Relaxed structures: CdZn2HgSe3Te

The Hg and Zn atoms of CdZn2HgSe3Te were arranged in different patterns on the sites that they share. All patterns used one cell of 16 atoms with 6 of these sites, and the atoms and the lattice relaxed.

CdZn2HgSe3Te (Cm), Cm order with 67% unlike pairs, relaxed in HSE06 (VASP):
{"group": "Cm", "cell": {"a": 8.47, "b": 8.533, "c": 6.088, "beta": 90.02}, "sites": [["Cd", "2a", 0.0089, 0, 0.0115], ["Hg", "2a", 0.499, 0, 0.0068], ["Se", "2a", 0.2492, 0, 0.7274], ["Se", "4b", 0.4977, 0.2504, 0.2721], ["Te", "2a", 0.2531, 0.5, 0.7251], ["Zn", "4b", 0.2472, 0.2386, 0.4925]]}

CdZn2HgSe3Te (Cm), Cm order with 67% unlike pairs, relaxed in PBEsol (VASP):
{"group": "Cm", "cell": {"a": 8.378, "b": 8.446, "c": 6.041, "beta": 90.01}, "sites": [["Cd", "2a", 0.0088, 0, 0.0119], ["Hg", "2a", 0.4993, 0, 0.0069], ["Se", "2a", 0.2491, 0, 0.7264], ["Se", "4b", 0.4975, 0.2507, 0.2736], ["Te", "2a", 0.254, 0.5, 0.7227], ["Zn", "4b", 0.2469, 0.2383, 0.4925]]}

CdZn2HgSe3Te (Cm), Cm order with 67% unlike pairs, relaxed in r2SCAN (VASP):
{"group": "Cm", "cell": {"a": 8.426, "b": 8.495, "c": 6.095, "beta": 90.04}, "sites": [["Cd", "2a", 0.0097, 0, 0.0114], ["Hg", "2a", 0.4996, 0, 0.0075], ["Se", "2a", 0.249, 0, 0.7246], ["Se", "4b", 0.4973, 0.251, 0.2742], ["Te", "2a", 0.2536, 0.5, 0.7234], ["Zn", "4b", 0.2468, 0.2386, 0.4923]]}

CdZn2HgSe3Te (Cc), relaxed in PBEsol (VASP):
{"group": "Cc", "cell": {"a": 14.592, "b": 8.476, "c": 8.465, "beta": 125.14}, "sites": [["Cd", "4a", 0.251, 0.2537, 0.4937], ["Hg", "4a", 0.4953, 0.0046, 0.4953], ["Se", "4a", 0.1209, 0.2374, 0.1139], ["Se", "4a", 0.3635, 0.0127, 0.1165], ["Se", "4a", 0.3768, 0.4887, 0.1317], ["Te", "4a", 0.1239, 0.2374, 0.6388], ["Zn", "4a", 0.2509, 0.2528, 0.0155], ["Zn", "4a", 0.4913, 0.4928, 0.4942]]}

CdZn2HgSe3Te (Cc), relaxed in r2SCAN (VASP):
{"group": "Cc", "cell": {"a": 14.68, "b": 8.541, "c": 8.521, "beta": 125.12}, "sites": [["Cd", "4a", 0.2515, 0.2536, 0.494], ["Hg", "4a", 0.4956, 0.0048, 0.4955], ["Se", "4a", 0.121, 0.2366, 0.1139], ["Se", "4a", 0.3632, 0.0133, 0.1165], ["Se", "4a", 0.3767, 0.4882, 0.1319], ["Te", "4a", 0.1236, 0.2377, 0.6383], ["Zn", "4a", 0.2507, 0.2522, 0.015], ["Zn", "4a", 0.4914, 0.493, 0.4944]]}

CdZn2HgSe3Te (Cm), Cm order with 50% unlike pairs, relaxed in HSE06 (VASP):
{"group": "Cm", "cell": {"a": 14.744, "b": 8.542, "c": 8.56, "beta": 125.19}, "sites": [["Cd", "2a", 0.4953, 0.5, 0.0095], ["Cd", "2a", 0.4967, 0, 0.5035], ["Hg", "4b", 0.256, 0.2547, 0.008], ["Se", "2a", 0.1194, 0.5, 0.88], ["Se", "2a", 0.1307, 0, 0.3908], ["Se", "4b", 0.3752, 0.2389, 0.8622], ["Se", "4b", 0.376, 0.2611, 0.3877], ["Te", "2a", 0.1172, 0, 0.8569], ["Te", "2a", 0.1285, 0.5, 0.3668], ["Zn", "2a", 0.4947, 0, 0.9851], ["Zn", "2a", 0.4954, 0.5, 0.4839], ["Zn", "4b", 0.2534, 0.2429, 0.5044]]}

CdZn2HgSe3Te (Cm), Cm order with 50% unlike pairs, relaxed in PBEsol (VASP):
{"group": "Cm", "cell": {"a": 14.599, "b": 8.46, "c": 8.485, "beta": 125.21}, "sites": [["Cd", "2a", 0.0018, 0, 0.9897], ["Cd", "2a", 0.4999, 0, 0.4963], ["Hg", "4b", 0.2397, 0.2454, 0.9909], ["Se", "2a", 0.3656, 0.5, 0.6083], ["Se", "2a", 0.3776, 0, 0.1198], ["Se", "4b", 0.1203, 0.2383, 0.6106], ["Se", "4b", 0.1214, 0.2618, 0.1394], ["Te", "2a", 0.3686, 0, 0.6344], ["Te", "2a", 0.3804, 0.5, 0.1442], ["Zn", "2a", 0.001, 0, 0.5163], ["Zn", "2a", 0.002, 0.5, 0.0152], ["Zn", "4b", 0.2438, 0.2568, 0.4965]]}

CdZn2HgSe3Te (Cm), Cm order with 50% unlike pairs, relaxed in r2SCAN (VASP):
{"group": "Cm", "cell": {"a": 14.692, "b": 8.515, "c": 8.549, "beta": 125.23}, "sites": [["Cd", "2a", 0.4948, 0.5, 0.0103], ["Cd", "2a", 0.4964, 0, 0.5037], ["Hg", "4b", 0.2573, 0.2545, 0.0094], ["Se", "2a", 0.1188, 0.5, 0.8801], ["Se", "2a", 0.1308, 0, 0.3918], ["Se", "4b", 0.3752, 0.2379, 0.8597], ["Se", "4b", 0.3763, 0.2622, 0.3897], ["Te", "2a", 0.1167, 0, 0.8565], ["Te", "2a", 0.1277, 0.5, 0.3653], ["Zn", "2a", 0.4946, 0, 0.9842], ["Zn", "2a", 0.4958, 0.5, 0.485], ["Zn", "4b", 0.2527, 0.2432, 0.5034]]}
